Relaxed structures: CdHg2STe2

Films of CdHg2STe2 with (11-20) faces were cut to different thicknesses. Each has the bulk's composition, and bare surfaces. Indices refer to the conventional cell of the ordered crystal (P3m1). The in-plane lattice was held at the bulk's, and all atoms relaxed.

The (11-20) surface of CdHg2STe2 (P3m1), 4.5 Å film, relaxed in PBE (GPAW):
12
Lattice="11.1243 0 0 0 7.8485 0 0 0 15.2698" pbc="T T F"
Te 10.121 1.568 6.104
Te 6.315 6.646 6.156
S 2.647 4.13 6.648
Hg 7.543 1.135 7.184
Hg 0.205 3.775 7.343
Cd 3.761 6.292 7.278
Hg 0.205 7.699 7.926
Cd 3.761 2.367 7.992
Hg 7.543 5.059 8.086
S 2.647 0.206 8.621
Te 6.315 2.722 9.114
Te 10.121 5.492 9.166

The (11-20) surface of CdHg2STe2 (P3m1), 6.8 Å film, relaxed in PBE (GPAW):
18
Lattice="11.1243 0 0 0 7.8485 0 0 0 17.5396" pbc="T T F"
Te 10.35 1.278 6.193
Te 6.321 6.503 6.204
S 2.782 4.06 6.651
Hg 7.636 1.046 6.858
Hg 0.298 3.728 6.968
Cd 3.67 6.366 7.107
S 2.692 0.19 8.77
Hg 11.087 0.259 8.77
Cd 3.491 2.746 8.77
Te 6.364 2.706 8.77
Te 10.052 5.414 8.77
Hg 7.098 5.512 8.77
Cd 3.67 6.366 10.432
Hg 0.298 3.728 10.571
Hg 7.636 1.046 10.682
S 2.782 4.06 10.889
Te 10.35 1.278 11.346
Te 6.321 6.503 11.336

The (11-20) surface of CdHg2STe2 (P3m1), 9.1 Å film, relaxed in PBE (GPAW):
24
Lattice="11.1243 0 0 0 7.8485 0 0 0 19.8094" pbc="T T F"
Te 10.273 1.359 6.069
Te 6.281 6.566 6.106
S 2.787 4.055 6.729
Hg 7.608 1.052 6.958
Hg 0.305 3.68 7.099
Cd 3.747 6.317 7.302
Hg 0.101 0.081 8.396
Hg 7.335 5.309 8.39
Cd 3.502 2.671 8.727
S 2.715 0.138 8.893
Te 6.369 2.664 8.9
Te 10.161 5.353 8.931
Te 10.161 1.428 10.879
S 2.715 4.062 10.916
Te 6.369 6.588 10.91
Cd 3.502 6.595 11.082
Hg 7.335 1.384 11.42
Hg 0.101 4.005 11.414
Cd 3.747 2.393 12.507
Hg 0.305 7.604 12.71
Hg 7.608 4.976 12.852
S 2.787 0.13 13.08
Te 6.281 2.642 13.704
Te 10.273 5.283 13.74
